Relaxed structures: MgO

In MgO, one Mg atom in 16 was replaced by Cu, In or Sb. All runs used one cell of 32 atoms, in which the atoms and the lattice relaxed.

Cu substituting for Mg in MgO (Fm-3m), 1 in 16, spin-polarized, relaxed in PBEsol (VASP):
{"group": "Im-3m", "cell": {"a": 8.42}, "sites": [["Cu", "2a", 0, 0, 0], ["Mg", "6b", 0, 0, 0.5], ["Mg", "24h", 0, 0.2494, 0.2494], ["O", "8c", 0.25, 0.25, 0.25], ["O", "12d", 0, 0.25, 0.5], ["O", "12e", 0, 0, 0.2527]]}

In substituting for Mg in MgO (Fm-3m), 1 in 16, spin-polarized, relaxed in PBEsol (VASP):
{"group": "Im-3m", "cell": {"a": 8.548}, "sites": [["In", "2a", 0, 0, 0], ["Mg", "6b", 0, 0, 0.5], ["Mg", "24h", 0, 0.2532, 0.2532], ["O", "8c", 0.25, 0.25, 0.25], ["O", "12d", 0, 0.25, 0.5], ["O", "12e", 0, 0, 0.2636]]}

Sb substituting for Mg in MgO (Fm-3m), 1 in 16, spin-polarized, relaxed in PBEsol (VASP):
{"group": "Im-3m", "cell": {"a": 8.602}, "sites": [["Mg", "6b", 0, 0, 0.5], ["Mg", "24h", 0, 0.2544, 0.2544], ["O", "8c", 0.25, 0.25, 0.25], ["O", "12d", 0, 0.25, 0.5], ["O", "12e", 0, 0, 0.2691], ["Sb", "2a", 0, 0, 0]]}
